SrAlP2O8 (P-3m1)

This crystal was modelled from BaAlP2O8 (P-3m1) by replacing Ba by Sr.

The geometry is from r2SCAN (our DFT code, 500 eV cutoff) under symmetry constraints. Values from the hybrid HSE06 (our DFT code), PBEsol (our DFT code) and the machine-learned potential MACE-MPA-0 follow a separate relaxation.

Computing times, on virtual CPUs of a shared AMD EPYC server
Method | k-points | One run
r2SCAN (our DFT code) | 7×7×4 | 26 s on 1 CPU
r2SCAN (VASP) | 7×7×4 | not given
PBEsol (our DFT code) | 7×7×4 | 18 s on 1 CPU
r2SCAN+D3(BJ) (GPAW) | 7×7×4 | not given
OFR2 (VASP) | 7×7×4 | not given
HSE06 (our DFT code) | 7×7×4 | 33 s on 4 CPUs
HISS (our DFT code) | 7×7×4 | 35 s on 4 CPUs
MACE-MPA-0 | n/a | under 1 s on 1 CPU
One run is the wall time to compute the 12-atom cell from scratch, at fixed geometry with those k-points, plus any analysis of its bands, orbitals and charges, which differs between methods.

A machine-learned potential finds that this structure, once disturbed, distorts and gains at least 10 meV per atom. The formation energy's elemental references include orthorhombic P. HSE06 tends to make a metal's bands too wide and its moments too large, so a GGA is often nearer to measurement. The density of states is a broadened average over interpolated bands, and can be 20% or more from the value at the Fermi level itself. A review of the runs doubts the band gap and density of states, as a missing or small moment may come from starting with too little spin, or none.

Trigonal, P-3m1 (No. 164), with a = 5.046 Å, c = 6.810 Å
O 2d (1/3, 2/3, 0.036), 6i (0.1677, 0.3354, 0.332)
Al 1b (0, 0, 1/2)
P 2d (1/3, 2/3, 0.260)
Sr 1a (0, 0, 0)

At 0 K, r2SCAN finds no imaginary vibration at the zone centre, though local-orbital PBEsol in the program SIESTA finds a vibration that is very soft or unstable.

Property | r2SCAN | HSE06 | PBEsol | MACE-MPA-0
Formation energy (eV/atom) | −2.720 | −2.544 | −2.581 | −2.697
Volume per atom (Å³) | 12.51 | 12.63 | 12.51 | 13.05
Bulk modulus (GPa) | n/a | n/a | 88 | 82
Density of states within 0.4 eV of E_F (states/eV per atom) | 0.48 | 0.41 | 0.49 | n/a
Shear modulus (GPa) | n/a | n/a | 42 | 34
Debye temperature from elasticity (K) | n/a | n/a | 508 | 458
Highest phonon at Γ (cm⁻¹) | 1089 | 1093 | 1060 | 993

It has no band gap in r2SCAN, and the states at the Fermi level are mainly O p. It has none in HSE06 or HISS either.